Relaxed structures: InGaAsSb

One point defect at a time was put into InGaAsSb: As vacancy (next to 3 Ga and 1 In); Ga-on-In antisite (site 2 of 2); Sb vacancy (next to 1 Ga and 3 In). The perfect cell has 32 atoms. Its lattice was held, and the atoms relaxed.

InGaAsSb (Pm), relaxed in PBE (VASP):
{"group": "Pm", "cell": {"a": 7.596, "b": 4.387, "c": 7.614, "beta": 109.4}, "sites": [["As", "1b", 0.3701, 0.5, 0.6108], ["As", "1b", 0.8797, 0.5, 0.1408], ["Ga", "1a", 0.4926, 0, 0.5075], ["Ga", "1b", 0.0082, 0.5, 0.4927], ["In", "1a", 0.9908, 0, 0.008], ["In", "1b", 0.5078, 0.5, 0.9882], ["Sb", "1a", 0.3791, 0, 0.1385], ["Sb", "1a", 0.8718, 0, 0.6136]]}

A neutral As vacancy (next to 3 Ga and 1 In) in InGaAsSb (Pm), 32-atom cell, relaxed in PBE (VASP):
31
Lattice="5.0837 0 7.1698 -2.5306 8.7735 7.1619 -2.5306 -8.7735 7.1619" pbc="T T T"
Ga 2.096 -0.069 3.513
In 0.146 2.193 3.663
Ga 1.397 -2.211 7.069
In 4.914 -0.008 7.118
Sb 0.015 -4.357 7.97
As 3.73 -2.236 8.007
Ga 1.499 2.193 8.039
Sb 0.079 -0.061 8.143
Sb 0.079 4.448 8.143
As 3.936 2.193 8.301
Ga -0.435 -4.318 10.674
In 3.77 -2.189 10.722
Ga 0.018 0.059 10.881
Ga 0.018 4.328 10.881
Sb 2.153 -4.416 11.493
Sb 2.681 0.33 11.488
Sb 2.681 4.056 11.488
As -1.243 -2.086 11.655
As -1.231 2.193 11.665
As -1.243 6.473 11.655
Ga -1.134 -2.175 14.231
Ga -1.218 2.193 14.249
In 2.384 -4.378 14.28
In 2.464 0.043 14.28
In 2.464 4.343 14.28
Sb -2.515 -0.03 15.132
As 1.199 -2.151 15.169
As 1.15 2.193 15.169
In 1.24 -2.197 17.884
In 1.285 2.193 17.85
Sb -0.377 0.029 18.655

A neutral Ga-on-In antisite (site 2 of 2) in InGaAsSb (Pm), 32-atom cell, relaxed in PBE (VASP):
32
Lattice="5.0837 0 7.1698 -2.5306 8.7735 7.1619 -2.5306 -8.7735 7.1619" pbc="T T T"
In -1.164 -2.211 3.53
Ga -1.171 2.193 3.516
Ga 2.421 0.013 3.636
As 1.24 2.193 4.479
Ga 1.364 -2.199 7.102
Ga 1.345 2.193 7.12
In 4.988 0.015 7.273
As 3.718 -2.217 8.02
Sb 0.087 -4.386 8.083
Sb 0.092 -0.008 8.086
Sb 0.092 4.395 8.086
As 3.702 2.193 8.152
In -3.694 -2.176 10.691
In -3.693 2.193 10.694
Ga -0.109 -4.4 10.798
Ga -0.024 0.017 10.804
Ga -0.024 4.37 10.804
Sb 2.418 -4.398 11.639
Sb 2.541 0.088 11.56
Sb 2.541 4.299 11.56
As -1.153 -2.173 11.672
As -1.155 2.193 11.675
As -1.153 6.559 11.672
Ga -1.167 -2.187 14.264
Ga -1.173 2.193 14.27
In 2.458 -4.402 14.435
In 2.488 0.016 14.359
In 2.488 4.371 14.359
As 1.188 -2.17 15.182
Sb -2.443 -0.001 15.245
As 1.183 2.193 15.19
Sb -0.112 0.012 18.801

A neutral Sb vacancy (next to 1 Ga and 3 In) in InGaAsSb (Pm), 32-atom cell, relaxed in PBE (VASP):
31
Lattice="5.0837 0 7.1698 -2.5306 8.7735 7.1619 -2.5306 -8.7735 7.1619" pbc="T T T"
In -1.177 -2.31 3.467
Ga 1.991 0 3.524
In -1.177 2.31 3.467
Ga 1.322 -2.172 7.12
Ga 1.322 2.172 7.12
In 5.03 0 7.188
Sb 0.102 -4.389 8.078
Sb 0.064 0 8.116
Sb 0.102 4.389 8.078
Ga -0.037 -4.349 10.791
Ga -0.012 0 10.844
Ga -0.037 4.349 10.791
In -3.736 -1.58 10.873
In -3.736 1.58 10.873
Sb 2.517 -4.652 11.568
Sb 2.539 0 11.557
Sb 2.517 4.652 11.568
As -1.174 -6.531 11.687
As -1.128 -2.155 11.71
As -1.128 2.155 11.71
As -1.174 6.531 11.687
Ga -1.098 -2.219 14.272
In 2.458 0 14.347
Ga -1.098 2.219 14.272
In 2.479 -4.299 14.366
In 2.479 4.299 14.366
As 1.195 -6.556 15.089
As 1.195 6.556 15.089
Sb -2.379 0 15.217
As 1.19 -2.139 15.314
As 1.19 2.139 15.314
